Relaxed structures: TaRuN

In TaRuN, every Ta atom was replaced by V or W. Each began in the structure of TaRuN, and the atoms and the lattice relaxed within its symmetry.

TaRuN (P4/nmm), relaxed in LDA (GPAW):
{"group": "P4/nmm", "origin": 2, "cell": {"a": 2.977, "c": 7.793}, "sites": [["N", "2c", 0.25, 0.25, 0.3804], ["Ru", "2c", 0.25, 0.25, 0.1145], ["Ta", "2c", 0.25, 0.25, 0.6634]]}

VRuN (P4/nmm), relaxed in LDA (GPAW):
{"group": "P4/nmm", "origin": 2, "cell": {"a": 2.801, "c": 7.68}, "sites": [["N", "2c", 0.25, 0.25, 0.3732], ["Ru", "2c", 0.25, 0.25, 0.1159], ["V", "2c", 0.25, 0.25, 0.644]]}

WRuN (P4/nmm), relaxed in PBEsol (VASP):
{"group": "P4/nmm", "origin": 2, "cell": {"a": 2.805, "c": 8.671}, "sites": [["N", "2c", 0.25, 0.25, 0.4147], ["Ru", "2c", 0.25, 0.25, 0.1022], ["W", "2c", 0.25, 0.25, 0.6697]]}

WRuN (P4/nmm), relaxed in LDA (GPAW):
{"group": "P4/nmm", "origin": 2, "cell": {"a": 2.784, "c": 8.592}, "sites": [["N", "2c", 0.25, 0.25, 0.4141], ["Ru", "2c", 0.25, 0.25, 0.1023], ["W", "2c", 0.25, 0.25, 0.6688]]}

WRuN (P4/nmm), held on the lattice of TaRuN, relaxed in PBEsol (VASP):
{"group": "P4/nmm", "origin": 2, "cell": {"a": 2.999, "c": 7.867}, "sites": [["N", "2c", 0.25, 0.25, 0.3901], ["Ru", "2c", 0.25, 0.25, 0.1193], ["W", "2c", 0.25, 0.25, 0.666]]}

WRuN (P4/nmm), held on the lattice of TaRuN, relaxed in LDA (GPAW):
{"group": "P4/nmm", "origin": 2, "cell": {"a": 2.977, "c": 7.793}, "sites": [["N", "2c", 0.25, 0.25, 0.3893], ["Ru", "2c", 0.25, 0.25, 0.12], ["W", "2c", 0.25, 0.25, 0.6647]]}
